Relaxed structures: BN

In BN, a fraction x of the B atoms was replaced by In. Every composition used one cell of 8 atoms with 4 of these sites, and the atoms and the lattice relaxed.

InB3N4 (P-43m), relaxed in LDA (GPAW):
{"group": "P-43m", "cell": {"a": 3.962}, "sites": [["B", "3c", 0, 0.5, 0.5], ["In", "1a", 0, 0, 0], ["N", "4e", 0.2837, 0.2837, 0.2837]]}

In3BN4 (P-43m), relaxed in LDA (GPAW):
{"group": "P-43m", "cell": {"a": 4.579}, "sites": [["B", "1a", 0, 0, 0], ["In", "3c", 0, 0.5, 0.5], ["N", "4e", 0.2039, 0.2039, 0.2039]]}
